Relaxed structures: Pd2Ni2Zn3

Films of Pd2Ni2Zn3 with (10-11) faces were cut to different thicknesses. Each has the bulk's composition, and bare surfaces. Indices refer to the conventional cell of the ordered crystal (R-3m). The in-plane lattice was held at the bulk's, and all atoms relaxed.

Pd2Ni2Zn3 (R-3m), relaxed in r2SCAN:
{"group": "R-3m", "cell": {"a": 4.141, "c": 18.122}, "sites": [["Ni", "6c", 0, 0, 0.139], ["Pd", "6c", 0, 0, 0.2836], ["Zn", "3a", 0, 0, 0], ["Zn", "6c", 0, 0, 0.433]]}

Pd2Ni2Zn3 (R-3m), relaxed in r2SCAN+rVV10:
{"group": "R-3m", "cell": {"a": 4.125, "c": 18.037}, "sites": [["Ni", "6c", 0, 0, 0.139], ["Pd", "6c", 0, 0, 0.2837], ["Zn", "3a", 0, 0, 0], ["Zn", "6c", 0, 0, 0.433]]}

The (10-11) surface of Pd2Ni2Zn3 (R-3m), 3.5 Å film, relaxed in r2SCAN:
7
Lattice="4.1408 0 0 -2.0704 6.1576 0 0 0 16.0346" pbc="T T F"
Zn 2.07 3.764 6.68
Pd 0 0.391 7.01
Ni 0 2.982 7.912
Zn 0 5.458 8.017
Ni 2.07 1.777 8.123
Pd 2.07 4.367 9.025
Zn 0 0.994 9.355

The (10-11) surface of Pd2Ni2Zn3 (R-3m), 3.5 Å film, relaxed in PBEsol:
7
Lattice="4.1262 0 0 -2.0631 6.1238 0 0 0 16.0346" pbc="T T F"
Zn 2.063 3.749 6.657
Pd 0 0.406 7.035
Ni 0 2.963 7.913
Zn 0 5.428 8.017
Ni 2.063 1.769 8.122
Pd 2.063 4.326 9
Zn 0 0.983 9.378

The (10-11) surface of Pd2Ni2Zn3 (R-3m), 3.5 Å film, relaxed in r2SCAN+rVV10:
7
Lattice="4.1248 0 0 -2.0624 6.1291 0 0 0 16.0346" pbc="T T F"
Zn 2.062 3.764 6.683
Pd 0 0.395 7.002
Ni 0 2.966 7.916
Zn 0 5.433 8.017
Ni 2.062 1.77 8.119
Pd 2.062 4.341 9.033
Zn 0 0.973 9.352

The (10-11) surface of Pd2Ni2Zn3 (R-3m), 7.0 Å film, relaxed in r2SCAN:
14
Lattice="4.1408 0 0 -2.0704 6.1576 0 0 0 19.5401" pbc="T T F"
Zn 2.07 3.676 6.75
Pd 0 0.319 6.934
Ni 0 2.852 7.814
Zn 0 5.316 7.784
Ni 2.07 1.641 8.17
Pd 2.07 4.296 9.151
Zn 0 0.828 9.34
Zn 0 3.23 10.2
Pd 0 5.92 10.389
Ni 2.07 2.417 11.37
Ni 0 1.207 11.726
Zn 2.07 4.9 11.756
Pd 0 3.74 12.606
Zn 2.07 0.383 12.79

The (10-11) surface of Pd2Ni2Zn3 (R-3m), 7.0 Å film, relaxed in PBEsol:
14
Lattice="4.1262 0 0 -2.0631 6.1238 0 0 0 19.5401" pbc="T T F"
Zn 2.063 3.671 6.744
Pd 0 0.354 6.96
Ni 0 2.856 7.81
Zn 0 5.314 7.797
Ni 2.063 1.662 8.226
Pd 2.063 4.288 9.14
Zn 0 0.826 9.359
Zn 0 3.211 10.182
Pd 0 5.872 10.4
Ni 2.063 2.375 11.314
Ni 0 1.181 11.731
Zn 2.063 4.846 11.743
Pd 0 3.682 12.58
Zn 2.063 0.365 12.796

The (10-11) surface of Pd2Ni2Zn3 (R-3m), 7.0 Å film, relaxed in r2SCAN+rVV10:
14
Lattice="4.1248 0 0 -2.0624 6.1291 0 0 0 19.5401" pbc="T T F"
Zn 2.062 3.665 6.748
Pd 0 0.341 6.942
Ni 0 2.854 7.815
Zn 0 5.31 7.791
Ni 2.062 1.655 8.21
Pd 2.062 4.285 9.146
Zn 0 0.826 9.347
Zn 0 3.214 10.193
Pd 0 5.884 10.394
Ni 2.062 2.385 11.33
Ni 0 1.186 11.725
Zn 2.062 4.859 11.749
Pd 0 3.699 12.598
Zn 2.062 0.375 12.792

The (10-11) surface of Pd2Ni2Zn3 (R-3m), 10.5 Å film, relaxed in r2SCAN:
21
Lattice="4.1408 0 0 -2.0704 6.1576 0 0 0 23.0456" pbc="T T F"
Zn 2.07 2.644 6.587
Pd 0 0.895 7.015
Zn 0 5.709 7.737
Ni 0 3.264 7.764
Pd 2.07 4.475 8.736
Ni 2.07 1.862 8.765
Zn 0 0.828 9.508
Zn 0 3.247 10.134
Pd 0 5.825 10.406
Ni 2.07 2.267 11.139
Zn 2.07 4.758 11.523
Ni 0 1.092 11.906
Pd 0 3.692 12.64
Zn 2.07 0.112 12.911
Zn 2.07 2.531 13.538
Ni 0 1.497 14.281
Pd 2.07 5.042 14.309
Ni 2.07 0.095 15.282
Zn 0 3.808 15.309
Pd 2.07 2.464 16.03
Zn 0 0.715 16.459

The (10-11) surface of Pd2Ni2Zn3 (R-3m), 10.5 Å film, relaxed in PBEsol:
21
Lattice="4.1262 0 0 -2.0631 6.1238 0 0 0 23.0456" pbc="T T F"
Zn 2.063 2.641 6.592
Pd 0 0.895 7.04
Zn 0 5.678 7.739
Ni 0 3.248 7.781
Ni 2.063 1.853 8.763
Pd 2.063 4.456 8.753
Zn 0 0.828 9.519
Zn 0 3.237 10.142
Pd 0 5.797 10.406
Ni 2.063 2.258 11.136
Zn 2.063 4.732 11.523
Ni 0 1.083 11.91
Pd 0 3.667 12.639
Zn 2.063 0.104 12.904
Zn 2.063 2.513 13.526
Ni 0 1.488 14.283
Pd 2.063 5.009 14.293
Ni 2.063 0.092 15.264
Zn 0 3.786 15.307
Pd 2.063 2.446 16.006
Zn 0 0.7 16.453

The (10-11) surface of Pd2Ni2Zn3 (R-3m), 10.5 Å film, relaxed in r2SCAN+rVV10:
21
Lattice="4.1248 0 0 -2.0624 6.1291 0 0 0 23.0456" pbc="T T F"
Zn 2.062 2.645 6.597
Pd 0 0.886 7.029
Zn 0 5.679 7.744
Ni 0 3.244 7.781
Ni 2.062 1.854 8.767
Pd 2.062 4.457 8.752
Zn 0 0.83 9.517
Zn 0 3.234 10.142
Pd 0 5.799 10.408
Ni 2.062 2.258 11.138
Zn 2.062 4.736 11.523
Ni 0 1.085 11.908
Pd 0 3.673 12.638
Zn 2.062 0.11 12.903
Zn 2.062 2.514 13.529
Ni 0 1.49 14.278
Pd 2.062 5.016 14.293
Ni 2.062 0.099 15.265
Zn 0 3.794 15.302
Pd 2.062 2.458 16.016
Zn 0 0.698 16.448
